Computed properties of Mg4AuCu (I422)

Mg4AuCu was derived from Mg4PtCu (I422) by replacing Pt by Au.

Method
Structure relaxed by r2SCAN in our DFT code. Relaxed separately: PBEsol (our DFT code).

Computing times, on virtual CPUs of a shared AMD EPYC server
Method | k-points | One run
r2SCAN (our DFT code) | 9×9×9 | 58 s on 1 CPU
PBEsol (our DFT code) | 9×9×9 | 44 s on 1 CPU
r2SCAN+SOC (our DFT code) | 9×9×9 | 2.9 min on 2 CPUs
TM (VASP) | 9×9×9 | not given
HSE06 (our DFT code) | 7×7×7 | 66 s on 4 CPUs
One run is the wall time to compute the 6-atom cell from scratch, at fixed geometry with those k-points, plus any analysis of its bands, orbitals and charges, which differs between methods.

The plasma energy is the unscreened one, from the bands' slopes on the Fermi surface, which was sampled on a fine grid of its own, and not on the k-mesh. It is not the plasmon's energy, which is shifted by transitions between bands. Among metals that have been measured, Drude fits to optical data mostly come within 10% of such values for simple and noble metals. They are up to about 40% lower for transition metals and their compounds, and lower still for strongly correlated ones. The mean over directions is a root mean square. Spin-orbit coupling can matter with Au: in tests on metals with 5d elements, it lowered the plasma energy by 5% typically and 17% at most. The resistivity is only the part that phonons cause in a perfect, ordered crystal, by the Boltzmann equation with harmonic phonons and no thermal expansion. In tests, half of 74 compounds measured 1.1 to 2 times r2SCAN's value, or 1.2 to 2.1 times PBEsol's, in part from their defects. A quarter measured more, carbides often several times as much, and a few about a third less than was computed. Spin-orbit coupling is left out, and can matter with Au: in tests with Ta, W, Re, Ir and Pt, leaving it out put the resistivity 4 to 36% low. The mean over directions is the inverse of the mean conductivity, and is near a polycrystal's value.

Structure
{"space_group": "I422 (No. 97)", "abc_angstrom": [6.5, 6.5, 5.355], "angles": [90, 90, 90], "sites": [["Mg", "8j", 0.1683, 0.3317, 0.25], ["Cu", "2b", 0, 0, 0.5], ["Au", "2a", 0, 0, 0]]}

Properties
Property | Method and value
Formation energy (eV/atom) | r2SCAN gives −0.284, PBEsol gives −0.281
Volume per atom (Å³) | r2SCAN gives 18.86, PBEsol gives 18.71
Resistivity from phonons at 300 K (mean over directions), in μΩ cm | r2SCAN gives 5.92, PBEsol gives 5.54
Drude plasma energy (mean over directions), in eV | r2SCAN gives 6.88, PBEsol gives 6.93

It has no band gap in r2SCAN. It has none in HSE06 either. The force field EAM has no result, as it relaxes the crystal to another structure.

Stability
At 0 K, r2SCAN finds no imaginary vibration in a supercell of 48 atoms.